Relaxed structures: Cu2GaAlO4

Hydrostatic pressure was applied to Cu2GaAlO4. The atoms and the lattice relaxed at each pressure.

Cu2GaAlO4 (P2/m), at 2.5 GPa, relaxed in PBE (VASP):
{"group": "P2/m", "cell": {"a": 5.09, "b": 2.929, "c": 5.973, "beta": 106.47}, "sites": [["Al", "1g", 0.5, 0, 0.5], ["Cu", "1a", 0, 0, 0], ["Cu", "1e", 0.5, 0.5, 0], ["Ga", "1f", 0, 0.5, 0.5], ["O", "2m", 0.1203, 0, 0.3259], ["O", "2n", 0.4018, 0.5, 0.6729]]}

Cu2GaAlO4 (P2/m), at 5 GPa, relaxed in PBE (VASP):
{"group": "P2/m", "cell": {"a": 5.058, "b": 2.911, "c": 5.957, "beta": 106.4}, "sites": [["Al", "1g", 0.5, 0, 0.5], ["Cu", "1a", 0, 0, 0], ["Cu", "1e", 0.5, 0.5, 0], ["Ga", "1f", 0, 0.5, 0.5], ["O", "2m", 0.1202, 0, 0.3253], ["O", "2n", 0.4019, 0.5, 0.6733]]}

Cu2GaAlO4 (P2/m), at 7.5 GPa, relaxed in PBE (VASP):
{"group": "P2/m", "cell": {"a": 5.028, "b": 2.893, "c": 5.942, "beta": 106.34}, "sites": [["Al", "1g", 0.5, 0, 0.5], ["Cu", "1a", 0, 0, 0], ["Cu", "1e", 0.5, 0.5, 0], ["Ga", "1f", 0, 0.5, 0.5], ["O", "2m", 0.1202, 0, 0.3248], ["O", "2n", 0.402, 0.5, 0.6737]]}

Cu2GaAlO4 (P2/m), at 10 GPa, relaxed in PBE (VASP):
{"group": "P2/m", "cell": {"a": 4.999, "b": 2.877, "c": 5.927, "beta": 106.27}, "sites": [["Al", "1g", 0.5, 0, 0.5], ["Cu", "1a", 0, 0, 0], ["Cu", "1e", 0.5, 0.5, 0], ["Ga", "1f", 0, 0.5, 0.5], ["O", "2m", 0.1201, 0, 0.3243], ["O", "2n", 0.4021, 0.5, 0.6741]]}
